Relaxed structures: Pb7S3SeTe3

In Pb7S3SeTe3, one Pb atom in 21 (site 4 of 7) was replaced by Li, Au or Bi. All runs used one cell of 42 atoms, in which the atoms and the lattice relaxed.

Pb7S3SeTe3 (Cm), relaxed in r2SCAN:
{"group": "Cm", "cell": {"a": 7.641, "b": 4.416, "c": 25.332, "beta": 95.8}, "sites": [["Pb", "2a", 0.0684, 0.5, 0.7056], ["Pb", "2a", 0.1454, 0, 0.4358], ["Pb", "2a", 0.2166, 0.5, 0.1493], ["Pb", "2a", 0.2778, 0, 0.8347], ["Pb", "2a", 0.3588, 0.5, 0.5759], ["Pb", "2a", 0.436, 0, 0.3068], ["Pb", "2a", 0.4972, 0.5, 0.9922], ["S", "2a", 0.2135, 0, 0.6407], ["S", "2a", 0.2904, 0.5, 0.3706], ["S", "2a", 0.4233, 0.5, 0.7707], ["Se", "2a", 0.0019, 0.5, 0.5056], ["Te", "2a", 0.0761, 0, 0.2277], ["Te", "2a", 0.1376, 0.5, 0.9137], ["Te", "2a", 0.3569, 0, 0.0707]]}

Pb7S3SeTe3 (Cm), relaxed in PBEsol:
{"group": "Cm", "cell": {"a": 7.537, "b": 4.357, "c": 25.012, "beta": 95.81}, "sites": [["Pb", "2a", 0.0029, 0, 0.0081], ["Pb", "2a", 0.0637, 0.5, 0.6926], ["Pb", "2a", 0.1412, 0, 0.4239], ["Pb", "2a", 0.2225, 0.5, 0.166], ["Pb", "2a", 0.2833, 0, 0.8505], ["Pb", "2a", 0.3545, 0.5, 0.5642], ["Pb", "2a", 0.4318, 0, 0.2946], ["S", "2a", 0.0769, 0, 0.2294], ["S", "2a", 0.2094, 0, 0.6293], ["S", "2a", 0.2864, 0.5, 0.3592], ["Se", "2a", 0.498, 0, 0.4943], ["Te", "2a", 0.1431, 0.5, 0.9293], ["Te", "2a", 0.3626, 0, 0.0866], ["Te", "2a", 0.4237, 0.5, 0.772]]}

Li substituting for Pb (site 4 of 7) in Pb7S3SeTe3 (Cm), 1 in 21, relaxed in r2SCAN:
42
Lattice="-0.0525 7.581 0.0059 6.6037 -3.8358 -0.0155 -2.135 -1.2681 -25.4046" pbc="T T T"
Pb 2.219 -1.276 -25.222
Pb 0.001 2.53 -25.22
Pb 4.383 2.498 -25.229
Te 4.408 -2.534 -23.237
Te 2.189 1.271 -23.231
Te -0.03 5.077 -23.222
Pb 4.401 -0.055 -21.186
Pb 0.012 -0.017 -21.177
Pb 2.176 3.754 -21.18
S 2.184 -1.25 -19.592
S 4.354 2.531 -19.594
S -0.034 2.561 -19.596
Pb 4.491 -2.648 -17.88
Pb 2.276 1.163 -17.876
Pb 0.06 4.976 -17.864
S -0.005 0.006 -16.273
S 4.362 0.002 -16.28
S 2.176 3.803 -16.273
Pb 2.338 -1.367 -14.552
Pb 0.121 2.421 -14.561
Pb 4.489 2.393 -14.559
Se 4.438 -2.506 -12.808
Se 2.202 1.25 -12.834
Se -0.053 5.016 -12.792
Li 4.957 -0.372 -11.256
Pb 0.113 -0.101 -11.13
Pb 2.299 3.714 -11.132
S -0.064 2.575 -9.463
S 2.168 -1.273 -9.412
S 4.361 2.553 -9.411
Pb 4.463 -2.551 -7.956
Pb 2.262 1.212 -7.941
Pb 0.007 5.019 -7.942
Te -0.044 0.046 -5.782
Te 4.328 0.017 -5.769
Te 2.119 3.811 -5.785
Pb 2.17 -1.262 -3.877
Pb -0.032 2.543 -3.868
Pb 4.343 2.527 -3.873
Te 4.354 -2.508 -1.802
Te 2.138 1.292 -1.799
Te -0.088 5.097 -1.786

Li substituting for Pb (site 4 of 7) in Pb7S3SeTe3 (Cm), 1 in 21, relaxed in PBEsol:
42
Lattice="-0.0304 7.4666 0.0001 6.4689 -3.7597 -0.0058 -2.124 -1.236 -25.0913" pbc="T T T"
Pb 2.182 -1.253 -24.921
Pb 0.016 2.488 -24.913
Pb 4.316 2.472 -24.917
Te 4.344 -2.502 -22.946
Te 2.177 1.24 -22.944
Te 0.013 4.984 -22.941
Pb 0.003 -0.002 -20.904
Pb 4.308 -0.02 -20.911
Pb 2.14 3.72 -20.907
S 2.176 -1.248 -19.342
S 0.006 2.493 -19.338
S 4.31 2.475 -19.34
Pb 4.325 -2.5 -17.637
Pb 2.167 1.227 -17.636
Pb -0.015 4.971 -17.632
S 0.011 0.002 -16.055
S 4.315 -0.01 -16.064
S 2.152 3.725 -16.057
Pb 2.166 -1.264 -14.351
Pb 0.03 2.473 -14.352
Pb 4.312 2.482 -14.356
Se 4.327 -2.45 -12.629
Se 2.197 1.213 -12.638
Se -0.054 4.948 -12.623
Pb 0.024 -0.009 -10.978
Pb 2.158 3.72 -10.979
Li 4.416 -0.081 -10.908
S 2.212 -1.23 -9.365
S 4.305 2.42 -9.365
S -0.068 2.529 -9.378
Pb 4.339 -2.503 -7.854
Pb 2.189 1.227 -7.853
Pb 0.005 4.977 -7.853
Te -0.004 0.004 -5.755
Te 4.296 -0.017 -5.766
Te 2.131 3.721 -5.758
Pb 2.158 -1.256 -3.839
Pb -0.003 2.487 -3.832
Pb 4.297 2.472 -3.837
Te 4.317 -2.503 -1.807
Te 2.151 1.238 -1.806
Te -0.017 4.98 -1.798

Au substituting for Pb (site 4 of 7) in Pb7S3SeTe3 (Cm), 1 in 21, relaxed in r2SCAN:
42
Lattice="0.0547 7.6614 -0.0182 6.6623 -3.7834 -0.0182 -2.1324 -1.2311 -24.8226" pbc="T T T"
Pb 0.112 2.605 -24.679
Pb 4.57 2.641 -24.697
Pb 2.32 -1.204 -24.634
Te 4.586 -2.43 -22.724
Te 2.391 1.372 -22.724
Te 0.166 5.182 -22.705
Pb 0.112 0.024 -20.715
Pb 4.494 0.052 -20.717
Pb 2.334 3.931 -20.734
S 2.366 -1.177 -19.184
S 0.225 2.691 -19.102
S 4.7 2.696 -19.121
Pb 4.465 -2.639 -17.464
Pb 2.149 1.371 -17.464
Pb 0.107 5.148 -17.474
S 0.078 0.218 -15.855
S 2.484 3.805 -15.873
S 4.801 0.229 -15.793
Pb 2.336 -1.195 -14.248
Pb 4.511 2.524 -14.175
Pb -0.018 2.614 -14.157
Se 0.356 5.292 -12.652
Se 4.492 -2.13 -12.319
Se 2.604 1.14 -12.319
Au 4.55 0.084 -10.874
Pb 0.002 -0.077 -10.788
Pb 2.192 3.887 -10.806
S 4.575 2.223 -9.517
S -0.247 2.819 -9.499
S 2.043 -1.364 -9.095
Pb 4.372 -2.442 -7.744
Pb 2.274 1.192 -7.744
Pb -0.031 5.069 -7.68
Te 4.335 -0.04 -5.774
Te -0.03 0.052 -5.732
Te 2.287 3.794 -5.75
Pb 2.148 -1.303 -3.789
Pb 0.042 2.529 -3.756
Pb 4.468 2.618 -3.774
Te 4.444 -2.518 -1.834
Te 2.244 1.293 -1.834
Te 0.031 5.104 -1.777

Au substituting for Pb (site 4 of 7) in Pb7S3SeTe3 (Cm), 1 in 21, relaxed in PBEsol:
42
Lattice="0.0368 7.5285 -0.0157 6.5383 -3.7324 -0.0157 -2.1006 -1.2128 -24.5732" pbc="T T T"
Pb 2.247 -1.205 -24.397
Pb 0.095 2.551 -24.415
Pb 4.461 2.581 -24.431
Te 4.449 -2.429 -22.455
Te 2.288 1.314 -22.455
Te 0.103 5.064 -22.462
Pb 0.107 0.05 -20.484
Pb 4.459 0.072 -20.487
Pb 2.301 3.842 -20.5
S 2.306 -1.171 -18.935
S 0.135 2.553 -18.889
S 4.483 2.615 -18.904
Pb 4.447 -2.479 -17.294
Pb 2.244 1.337 -17.294
Pb 0.14 5.086 -17.291
S 0.056 0.106 -15.687
S 4.639 0.176 -15.654
S 2.324 3.771 -15.702
Pb 2.277 -1.188 -14.119
Pb 0.08 2.588 -14.053
Pb 4.485 2.55 -14.069
Se 0.246 5.147 -12.507
Se 4.401 -2.134 -12.188
Se 2.52 1.125 -12.188
Au 4.457 0.071 -10.764
Pb 0.052 -0.009 -10.706
Pb 2.222 3.824 -10.722
S 4.432 2.177 -9.406
S -0.269 2.729 -9.391
S 2.035 -1.328 -9.017
Pb 4.327 -2.438 -7.714
Pb 2.219 1.212 -7.714
Pb -0.024 4.991 -7.599
Te 4.242 -0.053 -5.719
Te -0.052 0.027 -5.675
Te 2.201 3.717 -5.691
Pb 4.371 2.533 -3.754
Pb 2.105 -1.287 -3.75
Pb 0.008 2.498 -3.739
Te 4.327 -2.503 -1.799
Te 2.163 1.245 -1.799
Te -0.01 4.999 -1.752

Bi substituting for Pb (site 4 of 7) in Pb7S3SeTe3 (Cm), 1 in 21, relaxed in r2SCAN:
42
Lattice="0.0182 7.6115 0.0132 6.6008 -3.79 0.0132 -2.2828 -1.318 -25.3799" pbc="T T T"
Pb 2.124 -1.307 -25.133
Pb -0.065 2.493 -25.145
Pb 4.339 2.508 -25.132
Te 4.339 -2.561 -23.171
Te 2.145 1.238 -23.171
Te -0.052 5.037 -23.17
Pb -0.061 -0.036 -21.163
Pb 4.347 -0.024 -21.142
Pb 2.15 3.776 -21.15
S 2.149 -1.293 -19.531
S -0.04 2.512 -19.534
S 4.368 2.521 -19.521
Pb 4.334 -2.573 -17.882
Pb 2.133 1.239 -17.882
Pb -0.043 5.043 -17.887
S -0.038 -0.016 -16.237
S 4.364 -0.014 -16.21
S 2.179 3.786 -16.224
Pb 2.149 -1.293 -14.625
Pb -0.061 2.507 -14.612
Pb 4.353 2.505 -14.599
Se 4.369 -2.51 -12.792
Se 2.205 1.238 -12.792
Se -0.05 5.038 -12.789
Pb -0.05 -0.031 -11.08
Pb 2.161 3.783 -11.067
Bi 4.355 -0.019 -11.023
S 2.333 -1.187 -9.514
S 4.388 2.367 -9.49
S -0.163 2.607 -9.503
Pb 4.374 -2.537 -7.742
Pb 2.184 1.256 -7.742
Pb -0.044 5.042 -7.741
Te -0.012 -0.009 -5.802
Te 4.39 0.001 -5.849
Te 2.199 3.806 -5.789
Pb 0.009 2.519 -3.757
Pb 2.166 -1.283 -3.737
Pb 4.398 2.559 -3.743
Te 4.402 -2.525 -1.8
Te 2.208 1.274 -1.8
Te 0.009 5.073 -1.805

Bi substituting for Pb (site 4 of 7) in Pb7S3SeTe3 (Cm), 1 in 21, relaxed in PBEsol:
42
Lattice="0.0191 7.5068 0.0142 6.5106 -3.7369 0.0142 -2.2583 -1.3038 -25.0511" pbc="T T T"
Pb 2.09 -1.292 -24.821
Pb -0.071 2.457 -24.825
Pb 4.275 2.469 -24.811
Te 4.265 -2.535 -22.867
Te 2.101 1.213 -22.867
Te -0.063 4.961 -22.867
Pb -0.061 -0.036 -20.886
Pb 4.287 -0.024 -20.866
Pb 2.121 3.724 -20.872
S 2.105 -1.283 -19.28
S -0.06 2.465 -19.279
S 4.288 2.474 -19.265
Pb 4.288 -2.524 -17.656
Pb 2.122 1.228 -17.656
Pb -0.035 4.977 -17.658
S -0.057 -0.027 -16.025
S 4.292 -0.021 -15.998
S 2.131 3.723 -16.011
Pb 2.125 -1.272 -14.44
Pb -0.04 2.475 -14.43
Pb 4.306 2.486 -14.416
Se 4.297 -2.465 -12.617
Se 2.177 1.206 -12.617
Se -0.076 4.954 -12.611
Pb -0.038 -0.022 -10.913
Bi 4.304 -0.013 -10.901
Pb 2.145 3.737 -10.899
S 2.247 -1.201 -9.358
S -0.129 2.544 -9.351
S 4.322 2.375 -9.337
Pb 4.315 -2.517 -7.662
Pb 2.141 1.247 -7.662
Pb -0.014 4.989 -7.663
Te 4.328 0 -5.759
Te -0.016 -0.012 -5.723
Te 2.164 3.751 -5.708
Pb 2.151 -1.257 -3.709
Pb -0.002 2.491 -3.722
Pb 4.339 2.511 -3.708
Te 4.336 -2.494 -1.773
Te 2.171 1.254 -1.773
Te 0.005 5 -1.779
